Crystal record: HfZrIn2N4 (Imma)

This crystal was built from HfN (Fm-3m) by making a 2 + 2 superlattice of Hf and In (001) planes, then replacing 50% of the Hf by Zr in an ordered pattern.

r2SCAN: meta-GGA DFT (our DFT code), gave the structure
PET-MAD-S 1.6: machine-learned potential, relaxed for itself

Computing times, on virtual CPUs of a shared AMD EPYC server
Method | k-points | One run
r2SCAN (our DFT code) | 7×7×7 | 2.1 min on 2 CPUs
r2SCAN (VASP) | 7×7×7 | not given
r2SCAN+SOC (our DFT code) | 7×7×7 | 5.1 min on 4 CPUs
HSE06 (our DFT code) | 7×7×7 | 4.8 min on 16 CPUs
PET-MAD-S 1.6 | n/a | under 1 s on 1 CPU
One run is the wall time to compute the 16-atom cell from scratch, at fixed geometry with those k-points, plus any analysis of its bands, orbitals and charges, which differs between methods.

The density of states is a broadened average over interpolated bands, and can be 20% or more from the value at the Fermi level itself.

Property | Method and value
Formation energy (eV/atom) | r2SCAN gives −0.847, PET-MAD-S 1.6 gives −0.886
Volume per atom (Å³) | r2SCAN gives 12.29, PET-MAD-S 1.6 gives 12.36
Bulk modulus (GPa) | PET-MAD-S 1.6 gives 197
Density of states within 0.4 eV of E_F (states/eV per atom) | r2SCAN gives 0.17

It has no band gap in r2SCAN, and the states at the Fermi level are mainly Zr d and Hf d. It has none in HSE06 either.

At 0 K, PET-MAD-S 1.6 finds no imaginary vibration in a supercell of 64 atoms.

The crystal is orthorhombic, Imma (No. 74), with a = 4.555 Å, b = 4.555 Å, c = 18.962 Å. Its sites are N 4e (0, 3/4, 0.1841), 4e (0, 1/4, 0.3127), 4e (0, 1/4, 0.5656), 4e (0, 1/4, 0.0628); In 4e (0, 1/4, 0.1884), 4e (0, 1/4, 0.6883); Zr 4e (0, 1/4, 0.4427); Hf 4e (0, 3/4, 0.0587).